Relaxed structures: Li2CdGe

One point defect at a time was put into Li2CdGe: Li vacancy; Ge vacancy; Cd vacancy. The perfect cell has 32 atoms. Its lattice was held, and the atoms relaxed.

A neutral Li vacancy in Li2CdGe (Fm-3m), 32-atom cell, relaxed in r2SCAN (VASP):
{"group": "F-43m", "cell": {"a": 12.757}, "sites": [["Cd", "16e", 0.1266, 0.1266, 0.1266], ["Cd", "16e", 0.1451, 0.1451, 0.6451], ["Ge", "16e", 0.1256, 0.1256, 0.8744], ["Ge", "16e", 0.1277, 0.1277, 0.3723], ["Li", "4a", 0, 0, 0], ["Li", "4b", 0, 0, 0.5], ["Li", "4c", 0.25, 0.25, 0.25], ["Li", "24f", 0, 0, 0.258], ["Li", "24g", 0.0057, 0.25, 0.25]]}

A neutral Li vacancy in Li2CdGe (Fm-3m), 32-atom cell, relaxed in PBEsol (GPAW):
{"group": "F-43m", "cell": {"a": 12.715}, "sites": [["Cd", "16e", 0.126, 0.126, 0.126], ["Cd", "16e", 0.1421, 0.1421, 0.6421], ["Ge", "16e", 0.1268, 0.1268, 0.8732], ["Ge", "16e", 0.1272, 0.1272, 0.3728], ["Li", "4a", 0, 0, 0], ["Li", "4b", 0, 0, 0.5], ["Li", "4c", 0.25, 0.25, 0.25], ["Li", "24f", 0, 0, 0.2564], ["Li", "24g", 0.0056, 0.25, 0.25]]}

A neutral Cd vacancy in Li2CdGe (Fm-3m), 32-atom cell, relaxed in r2SCAN (VASP):
{"group": "Fm-3m", "cell": {"a": 12.757}, "sites": [["Cd", "4b", 0, 0, 0.5], ["Cd", "24d", 0, 0.25, 0.25], ["Ge", "8c", 0.25, 0.25, 0.25], ["Ge", "24e", 0, 0, 0.2552], ["Li", "32f", 0.1162, 0.1162, 0.1162], ["Li", "32f", 0.124, 0.124, 0.376]]}

A neutral Cd vacancy in Li2CdGe (Fm-3m), 32-atom cell, relaxed in PBEsol (GPAW):
{"group": "Fm-3m", "cell": {"a": 12.715}, "sites": [["Cd", "4b", 0, 0, 0.5], ["Cd", "24d", 0, 0.25, 0.25], ["Ge", "8c", 0.25, 0.25, 0.25], ["Ge", "24e", 0, 0, 0.2558], ["Li", "32f", 0.116, 0.116, 0.116], ["Li", "32f", 0.1243, 0.1243, 0.3757]]}
